Relaxed structures: BaCaMg4As4

In BaCaMg4As4, every As atom was replaced by P, Sb or Bi. Each began in the structure of BaCaMg4As4, and the atoms and the lattice relaxed within its symmetry.

BaCaMg4As4 (P2/m), relaxed in rSCAN (VASP):
{"group": "P2/m", "cell": {"a": 7.463, "b": 4.414, "c": 7.653, "beta": 90.27}, "sites": [["As", "2m", 0.2555, 0, 0.6576], ["As", "2n", 0.2728, 0.5, 0.1727], ["Ba", "1a", 0, 0, 0], ["Ca", "1f", 0, 0.5, 0.5], ["Mg", "2m", 0.3776, 0, 0.335], ["Mg", "2n", 0.3682, 0.5, 0.8296]]}

BaCaMg4As4 (P2/m), relaxed in PBE+D3 (SIESTA):
{"group": "P2/m", "cell": {"a": 7.406, "b": 4.413, "c": 7.643, "beta": 90.29}, "sites": [["As", "2m", 0.2502, 0, 0.6569], ["As", "2n", 0.2686, 0.5, 0.1731], ["Ba", "1a", 0, 0, 0], ["Ca", "1f", 0, 0.5, 0.5], ["Mg", "2m", 0.3778, 0, 0.3346], ["Mg", "2n", 0.3664, 0.5, 0.8299]]}

BaCaMg4P4 (P2/m), relaxed in rSCAN (VASP):
{"group": "P2/m", "cell": {"a": 7.298, "b": 4.292, "c": 7.447, "beta": 90.27}, "sites": [["Ba", "1a", 0, 0, 0], ["Ca", "1f", 0, 0.5, 0.5], ["Mg", "2m", 0.3764, 0, 0.3352], ["Mg", "2n", 0.3685, 0.5, 0.8295], ["P", "2m", 0.2588, 0, 0.6579], ["P", "2n", 0.2759, 0.5, 0.1725]]}

BaCaMg4P4 (P2/m), relaxed in PBE+D3 (SIESTA):
{"group": "P2/m", "cell": {"a": 7.244, "b": 4.29, "c": 7.434, "beta": 90.28}, "sites": [["Ba", "1a", 0, 0, 0], ["Ca", "1f", 0, 0.5, 0.5], ["Mg", "2m", 0.3764, 0, 0.3347], ["Mg", "2n", 0.3666, 0.5, 0.83], ["P", "2m", 0.2541, 0, 0.6573], ["P", "2n", 0.272, 0.5, 0.1729]]}

BaCaMg4Sb4 (P2/m), relaxed in rSCAN (VASP):
{"group": "P2/m", "cell": {"a": 7.908, "b": 4.732, "c": 8.187, "beta": 90.27}, "sites": [["Ba", "1a", 0, 0, 0], ["Ca", "1f", 0, 0.5, 0.5], ["Mg", "2m", 0.3815, 0, 0.3341], ["Mg", "2n", 0.3663, 0.5, 0.8302], ["Sb", "2m", 0.2496, 0, 0.6567], ["Sb", "2n", 0.2681, 0.5, 0.1733]]}

BaCaMg4Sb4 (P2/m), relaxed in PBE+D3 (SIESTA):
{"group": "P2/m", "cell": {"a": 7.827, "b": 4.718, "c": 8.161, "beta": 90.22}, "sites": [["Ba", "1a", 0, 0, 0], ["Ca", "1f", 0, 0.5, 0.5], ["Mg", "2m", 0.3823, 0, 0.3337], ["Mg", "2n", 0.3649, 0.5, 0.8307], ["Sb", "2m", 0.2443, 0, 0.6561], ["Sb", "2n", 0.2635, 0.5, 0.174]]}

BaCaMg4Bi4 (P2/m), relaxed in rSCAN (VASP):
{"group": "P2/m", "cell": {"a": 8.032, "b": 4.826, "c": 8.341, "beta": 90.29}, "sites": [["Ba", "1a", 0, 0, 0], ["Bi", "2m", 0.2456, 0, 0.6559], ["Bi", "2n", 0.2647, 0.5, 0.1738], ["Ca", "1f", 0, 0.5, 0.5], ["Mg", "2m", 0.3841, 0, 0.3338], ["Mg", "2n", 0.3675, 0.5, 0.8302]]}

BaCaMg4Bi4 (P2/m), relaxed in PBE+D3 (SIESTA):
{"group": "P2/m", "cell": {"a": 7.948, "b": 4.819, "c": 8.329, "beta": 90.21}, "sites": [["Ba", "1a", 0, 0, 0], ["Bi", "2m", 0.2396, 0, 0.6555], ["Bi", "2n", 0.2592, 0.5, 0.1744], ["Ca", "1f", 0, 0.5, 0.5], ["Mg", "2m", 0.3846, 0, 0.3335], ["Mg", "2n", 0.3662, 0.5, 0.8307]]}

BaCaMg4P4 (P2/m), held on the lattice of BaCaMg4As4, relaxed in PBEsol (GPAW):
{"group": "P2/m", "cell": {"a": 7.389, "b": 4.407, "c": 7.634, "beta": 90.29}, "sites": [["Ba", "1a", 0, 0, 0], ["Ca", "1f", 0, 0.5, 0.5], ["Mg", "2m", 0.3746, 0, 0.3355], ["Mg", "2n", 0.3684, 0.5, 0.829], ["P", "2m", 0.2586, 0, 0.6584], ["P", "2n", 0.2744, 0.5, 0.1721]]}

BaCaMg4P4 (P2/m), held on the lattice of BaCaMg4As4, relaxed in rSCAN (VASP):
{"group": "P2/m", "cell": {"a": 7.463, "b": 4.414, "c": 7.653, "beta": 90.27}, "sites": [["Ba", "1a", 0, 0, 0], ["Ca", "1f", 0, 0.5, 0.5], ["Mg", "2m", 0.3757, 0, 0.3357], ["Mg", "2n", 0.3705, 0.5, 0.8289], ["P", "2m", 0.2622, 0, 0.6585], ["P", "2n", 0.2777, 0.5, 0.1721]]}

BaCaMg4P4 (P2/m), held on the lattice of BaCaMg4As4, relaxed in PBE+D3 (SIESTA):
{"group": "P2/m", "cell": {"a": 7.406, "b": 4.413, "c": 7.643, "beta": 90.29}, "sites": [["Ba", "1a", 0, 0, 0], ["Ca", "1f", 0, 0.5, 0.5], ["Mg", "2m", 0.3755, 0, 0.3353], ["Mg", "2n", 0.3684, 0.5, 0.8293], ["P", "2m", 0.2573, 0, 0.658], ["P", "2n", 0.2738, 0.5, 0.1724]]}
